Relaxed structures: Zn2TiO4

Biaxial strain was applied to Zn2TiO4 in the (001) plane. Positive strain is tensile. The atoms and the rest of the lattice relaxed, so that the only stress is the imposed one.

Zn2TiO4 (P4322), relaxed in HSE06 (VASP):
{"group": "P4_322", "cell": {"a": 6.014, "c": 8.418}, "sites": [["O", "8d", 0.0269, 0.2666, 0.251], ["O", "8d", 0.2665, 0.4846, 0.0185], ["Ti", "4b", 0.239, 0.5, 0.25], ["Zn", "4a", 0, 0.2448, 0], ["Zn", "4c", 0.2531, 0.2531, 0.625]]}

Zn2TiO4 (P4322), -1.5% biaxial strain in the (001) plane, relaxed in HSE06 (VASP):
{"group": "P4_322", "cell": {"a": 5.924, "c": 8.577}, "sites": [["O", "8d", 0.0245, 0.2655, 0.2488], ["O", "8d", 0.2655, 0.4884, 0.0215], ["Ti", "4b", 0.2395, 0.5, 0.25], ["Zn", "4a", 0, 0.2465, 0], ["Zn", "4c", 0.2532, 0.2532, 0.625]]}

Zn2TiO4 (P4322), -1.5% biaxial strain in the (001) plane, relaxed in PBEsol (VASP):
{"group": "P4_322", "cell": {"a": 5.91, "c": 8.534}, "sites": [["O", "8d", 0.0222, 0.2637, 0.2481], ["O", "8d", 0.2652, 0.4894, 0.0201], ["Ti", "4b", 0.2393, 0.5, 0.25], ["Zn", "4a", 0, 0.2462, 0], ["Zn", "4c", 0.2527, 0.2527, 0.625]]}

Zn2TiO4 (P4322), -1.5% biaxial strain in the (001) plane, relaxed in r2SCAN (VASP):
{"group": "P4_322", "cell": {"a": 5.921, "c": 8.56}, "sites": [["O", "8d", 0.0218, 0.2636, 0.2478], ["O", "8d", 0.2642, 0.4883, 0.02], ["Ti", "4b", 0.2388, 0.5, 0.25], ["Zn", "4a", 0, 0.2449, 0], ["Zn", "4c", 0.2532, 0.2532, 0.625]]}

Zn2TiO4 (P4322), -0.75% biaxial strain in the (001) plane, relaxed in HSE06 (VASP):
{"group": "P4_322", "cell": {"a": 5.969, "c": 8.497}, "sites": [["O", "8d", 0.0257, 0.266, 0.2499], ["O", "8d", 0.266, 0.4864, 0.02], ["Ti", "4b", 0.2392, 0.5, 0.25], ["Zn", "4a", 0, 0.2456, 0], ["Zn", "4c", 0.2531, 0.2531, 0.625]]}

Zn2TiO4 (P4322), -0.75% biaxial strain in the (001) plane, relaxed in PBEsol (VASP):
{"group": "P4_322", "cell": {"a": 5.955, "c": 8.452}, "sites": [["O", "8d", 0.0234, 0.2643, 0.2493], ["O", "8d", 0.2657, 0.4872, 0.0184], ["Ti", "4b", 0.239, 0.5, 0.25], ["Zn", "4a", 0, 0.2453, 0], ["Zn", "4c", 0.2527, 0.2527, 0.625]]}

Zn2TiO4 (P4322), -0.75% biaxial strain in the (001) plane, relaxed in r2SCAN (VASP):
{"group": "P4_322", "cell": {"a": 5.966, "c": 8.479}, "sites": [["O", "8d", 0.0232, 0.2642, 0.249], ["O", "8d", 0.2647, 0.4863, 0.0184], ["Ti", "4b", 0.2385, 0.5, 0.25], ["Zn", "4a", 0, 0.2442, 0], ["Zn", "4c", 0.2531, 0.2531, 0.625]]}

Zn2TiO4 (P4322), +0.75% biaxial strain in the (001) plane, relaxed in HSE06 (VASP):
{"group": "P4_322", "cell": {"a": 6.059, "c": 8.336}, "sites": [["O", "8d", 0.028, 0.2672, 0.2521], ["O", "8d", 0.267, 0.4827, 0.017], ["Ti", "4b", 0.2387, 0.5, 0.25], ["Zn", "4a", 0, 0.244, 0], ["Zn", "4c", 0.2532, 0.2532, 0.625]]}

Zn2TiO4 (P4322), +0.75% biaxial strain in the (001) plane, relaxed in PBEsol (VASP):
{"group": "P4_322", "cell": {"a": 6.045, "c": 8.284}, "sites": [["O", "8d", 0.0257, 0.2656, 0.2517], ["O", "8d", 0.2668, 0.483, 0.015], ["Ti", "4b", 0.2386, 0.5, 0.25], ["Zn", "4a", 0, 0.2431, 0], ["Zn", "4c", 0.2529, 0.2529, 0.625]]}

Zn2TiO4 (P4322), +0.75% biaxial strain in the (001) plane, relaxed in r2SCAN (VASP):
{"group": "P4_322", "cell": {"a": 6.056, "c": 8.311}, "sites": [["O", "8d", 0.026, 0.2653, 0.2514], ["O", "8d", 0.266, 0.4828, 0.015], ["Ti", "4b", 0.2387, 0.5, 0.25], ["Zn", "4a", 0, 0.2428, 0], ["Zn", "4c", 0.2522, 0.2522, 0.625]]}

Zn2TiO4 (P4322), +1.5% biaxial strain in the (001) plane, relaxed in HSE06 (VASP):
{"group": "P4_322", "cell": {"a": 6.104, "c": 8.258}, "sites": [["O", "8d", 0.029, 0.2678, 0.2531], ["O", "8d", 0.2675, 0.4809, 0.0155], ["Ti", "4b", 0.2385, 0.5, 0.25], ["Zn", "4a", 0, 0.2431, 0], ["Zn", "4c", 0.2533, 0.2533, 0.625]]}

Zn2TiO4 (P4322), +1.5% biaxial strain in the (001) plane, relaxed in PBEsol (VASP):
{"group": "P4_322", "cell": {"a": 6.09, "c": 8.2}, "sites": [["O", "8d", 0.0267, 0.2662, 0.2529], ["O", "8d", 0.2674, 0.481, 0.0133], ["Ti", "4b", 0.2384, 0.5, 0.25], ["Zn", "4a", 0, 0.242, 0], ["Zn", "4c", 0.2531, 0.2531, 0.625]]}

Zn2TiO4 (P4322), +1.5% biaxial strain in the (001) plane, relaxed in r2SCAN (VASP):
{"group": "P4_322", "cell": {"a": 6.101, "c": 8.227}, "sites": [["O", "8d", 0.0271, 0.2659, 0.2526], ["O", "8d", 0.2665, 0.4809, 0.0133], ["Ti", "4b", 0.2386, 0.5, 0.25], ["Zn", "4a", 0, 0.2413, 0], ["Zn", "4c", 0.2522, 0.2522, 0.625]]}

Zn2TiO4 (P4322), +1.5% biaxial strain in the (001) plane, other dimensions held, relaxed in HSE06 (VASP):
{"group": "P4_322", "cell": {"a": 6.104, "c": 8.418}, "sites": [["O", "8d", 0.0292, 0.2678, 0.2518], ["O", "8d", 0.2673, 0.4833, 0.0182], ["Ti", "4b", 0.2389, 0.5, 0.25], ["Zn", "4a", 0, 0.2446, 0], ["Zn", "4c", 0.2533, 0.2533, 0.625]]}

Zn2TiO4 (P4322), +1.5% biaxial strain in the (001) plane, other dimensions held, relaxed in PBEsol (VASP):
{"group": "P4_322", "cell": {"a": 6.09, "c": 8.369}, "sites": [["O", "8d", 0.0267, 0.2662, 0.2514], ["O", "8d", 0.2672, 0.4836, 0.0163], ["Ti", "4b", 0.2388, 0.5, 0.25], ["Zn", "4a", 0, 0.2434, 0], ["Zn", "4c", 0.2531, 0.2531, 0.625]]}

Zn2TiO4 (P4322), +1.5% biaxial strain in the (001) plane, other dimensions held, relaxed in r2SCAN (VASP):
{"group": "P4_322", "cell": {"a": 6.101, "c": 8.396}, "sites": [["O", "8d", 0.0271, 0.266, 0.2511], ["O", "8d", 0.2662, 0.4834, 0.0163], ["Ti", "4b", 0.239, 0.5, 0.25], ["Zn", "4a", 0, 0.2433, 0], ["Zn", "4c", 0.252, 0.252, 0.625]]}
